Computed properties of Zr4Ti2NbMoSi8 (Cm)

This crystal was built from Zr2TiMoSi4 (Pm; itself made from TiSi by substitution) by replacing 50% of the Mo by Nb in an ordered pattern.

VASP relaxed the cell in PBE, with PBE PAW potentials (Si, Ti_sv, Zr_sv, Nb_sv, Mo_sv), a 450 eV cutoff, Gaussian smearing of 0.1 eV. That geometry also served for r2SCAN (Quantum ESPRESSO). A copy was also relaxed with the machine-learned potential PET-MAD-S 1.6.

Computing times, on virtual CPUs of a shared server
Method | k-points | One run
PBE (VASP) | 5×5×5 | not given
r2SCAN (Quantum ESPRESSO) | 5×5×5 | 6.3 min on 16 CPUs
PET-MAD-S 1.6 | n/a | under 1 s on 1 CPU
One run is the wall time to compute the 16-atom cell from scratch, at fixed geometry with those k-points, plus any analysis of its bands, orbitals and charges, which differs between methods.

The density of states is a broadened average over interpolated bands, and can be 20% or more from the value at the Fermi level itself.

The crystal is monoclinic (Cm). Its primitive cell in fractional coordinates:
a, b, c = 6.374, 6.374, 7.733 Å; α, β, γ = 106.27°, 106.68°, 108.18°
Si 0.543 0.414 0.4569
Si 0.0466 0.9098 0.4564
Si 0.6992 0.8431 0.5445
Si 0.2014 0.3453 0.5445
Si 0.3419 0.6964 0.0424
Si 0.846 0.2005 0.0424
Si 0.9123 0.5473 0.9596
Si 0.4121 0.0445 0.9567
Ti 0.1018 0.222 0.8238
Ti 0.6007 0.724 0.8247
Zr 0.5252 0.1544 0.6757
Zr 0.0213 0.6505 0.6757
Zr 0.1525 0.0245 0.1755
Zr 0.651 0.523 0.1755
Nb 0.723 0.1006 0.3236
Mo 0.2219 0.6003 0.3222

At 0 K, PET-MAD-S 1.6 finds no imaginary vibration in a supercell of 64 atoms.

Method | Formation energy (eV/atom) | Volume per atom (Å³) | Bulk modulus (GPa) | Density of states within 0.4 eV of E_F (states/eV per atom)
PBE | −0.724 | 16.33 | n/a | 0.49
PET-MAD-S 1.6 | −0.779 | 16.10 | 151 | n/a
r2SCAN | n/a | n/a | n/a | 0.44

It has no band gap in PBE.